Relaxed structures: ZrSnO4

Films of ZrSnO4 were cut with (001), (010) or (110) faces. Each has the bulk's composition, and bare surfaces. Indices refer to the conventional cell of the ordered crystal (C2/c). The in-plane lattice was held at the bulk's, and all atoms relaxed.

The (010) surface of ZrSnO4 (C2/c), 10.6 Å film, relaxed in HSE06:
24
Lattice="5.1358 0.0017 0 -0.505 5.0202 0 0 0 22.8457" pbc="T T F"
O 3.763 0.035 6.406
O 1.121 2.477 6.406
Sn -0.126 1.255 7.266
Zr 2.189 3.766 7.482
O 3.792 2.56 8.159
O 0.587 4.972 8.159
O 1.265 2.63 9.183
O 3.114 4.902 9.183
Sn -0.379 3.765 9.688
Zr 2.442 1.256 10.265
O 0.865 0.126 10.915
O 4.018 2.386 10.915
O 3.433 0.127 11.931
O 1.45 2.385 11.931
Zr -0.126 1.255 12.581
Sn 2.189 3.766 13.158
O 3.833 2.63 13.663
O 0.546 4.902 13.663
O 1.224 2.559 14.687
O 3.155 4.973 14.687
Zr -0.379 3.765 15.364
Sn 2.442 1.256 15.58
O 1.195 0.034 16.44
O 3.689 2.478 16.44

The (010) surface of ZrSnO4 (C2/c), 10.6 Å film, relaxed in PBEsol:
24
Lattice="5.1429 0.0001 0 -0.5073 5.0346 0 0 0 22.8457" pbc="T T F"
O 3.799 0.019 6.427
O 1.09 2.499 6.427
Sn -0.127 1.259 7.353
Zr 2.191 3.776 7.484
O 3.736 2.539 8.23
O 0.646 5.013 8.23
O 1.23 2.623 9.174
O 3.152 4.929 9.174
Sn -0.38 3.776 9.742
Zr 2.445 1.259 10.232
O 0.894 0.125 10.959
O 3.995 2.392 10.959
O 3.466 0.125 11.886
O 1.423 2.392 11.886
Zr -0.127 1.259 12.614
Sn 2.191 3.776 13.104
O 3.801 2.623 13.672
O 0.581 4.929 13.672
O 1.165 2.539 14.616
O 3.217 5.013 14.616
Zr -0.38 3.776 15.361
Sn 2.445 1.259 15.493
O 1.227 0.019 16.418
O 3.662 2.499 16.418

The (010) surface of ZrSnO4 (C2/c), 10.6 Å film, relaxed in r2SCAN:
24
Lattice="5.1529 -0.0041 0 -0.5123 5.0353 0 0 0 22.8457" pbc="T T F"
O 3.794 0.03 6.406
O 1.103 2.483 6.406
Sn -0.128 1.259 7.314
Zr 2.192 3.774 7.467
O 3.774 2.554 8.186
O 0.61 4.995 8.186
O 1.239 2.623 9.171
O 3.145 4.926 9.171
Sn -0.384 3.776 9.706
Zr 2.448 1.257 10.244
O 0.881 0.118 10.933
O 4.015 2.395 10.933
O 3.458 0.116 11.912
O 1.439 2.397 11.912
Zr -0.128 1.259 12.601
Sn 2.192 3.774 13.14
O 3.816 2.62 13.675
O 0.569 4.928 13.675
O 1.197 2.556 14.659
O 3.187 4.993 14.659
Zr -0.384 3.776 15.379
Sn 2.448 1.257 15.531
O 1.217 0.032 16.439
O 3.68 2.481 16.439

The (110) surface of ZrSnO4 (C2/c), 9.2 Å film, relaxed in HSE06:
24
Lattice="5.0455 -0.0004 0 -2.2662 5.875 0 0 0 21.2519" pbc="T T F"
O 0.131 2.559 6.296
Zr 3.906 1.202 7.057
O 2.538 5.12 7.093
O 0.105 5.583 7.144
Sn 1.116 3.755 7.528
O 2.601 2.436 8.037
O -0.184 1.288 8.732
Sn -1.19 5.557 8.703
O 0.008 3.841 9.25
O 2.419 0.491 9.935
O 2.654 4.476 9.863
Zr 3.442 2.386 10.11
Zr 1.089 4.893 11.142
O 4.378 0.912 11.316
O 1.877 2.802 11.389
O -0.523 3.437 12.002
O 1.935 0.116 12.52
Sn 0.675 1.721 12.549
O 1.93 4.842 13.215
Sn 3.415 3.523 13.724
O -0.62 1.695 14.108
Zr 2.891 0.201 14.195
O 1.992 2.158 14.158
O -0.645 4.719 14.956

The (110) surface of ZrSnO4 (C2/c), 9.2 Å film, relaxed in PBEsol:
24
Lattice="5.0601 0 0 -2.2723 5.8655 0 0 0 21.2519" pbc="T T F"
O 0.158 2.562 6.291
Zr 3.939 1.215 7.051
O 2.572 5.128 7.066
O 0.126 5.581 7.139
Sn 1.139 3.76 7.546
O 2.623 2.425 8.043
O -0.178 1.305 8.743
Sn -1.186 5.556 8.7
O 0.007 3.836 9.278
O 2.642 4.457 9.839
O 2.425 0.506 9.948
Zr 3.459 2.386 10.107
Zr 1.085 4.881 11.145
O 4.392 0.896 11.303
O 1.903 2.81 11.413
O -0.523 3.431 11.974
O 1.935 0.096 12.509
Sn 0.67 1.711 12.552
O 1.921 4.842 13.209
Sn 3.406 3.507 13.706
O -0.642 1.686 14.112
Zr 2.878 0.187 14.201
O 1.973 2.139 14.186
O -0.673 4.705 14.961

The (110) surface of ZrSnO4 (C2/c), 9.2 Å film, relaxed in r2SCAN:
24
Lattice="5.0613 0.0021 0 -2.2703 5.89 0 0 0 21.2519" pbc="T T F"
O 0.15 2.576 6.288
Zr 3.932 1.215 7.039
O 2.57 5.138 7.074
O 0.124 5.601 7.14
Sn 1.137 3.774 7.531
O 2.616 2.442 8.032
O -0.176 1.293 8.729
Sn -1.186 5.572 8.695
O 0.009 3.852 9.254
O 2.654 4.489 9.848
O 2.421 0.498 9.938
Zr 3.458 2.394 10.108
Zr 1.091 4.907 11.144
O 4.398 0.912 11.314
O 1.895 2.811 11.404
O -0.522 3.447 11.998
O 1.934 0.115 12.523
Sn 0.674 1.727 12.557
O 1.933 4.859 13.22
Sn 3.412 3.526 13.721
O -0.637 1.698 14.112
Zr 2.887 0.196 14.213
O 1.979 2.163 14.178
O -0.663 4.722 14.964
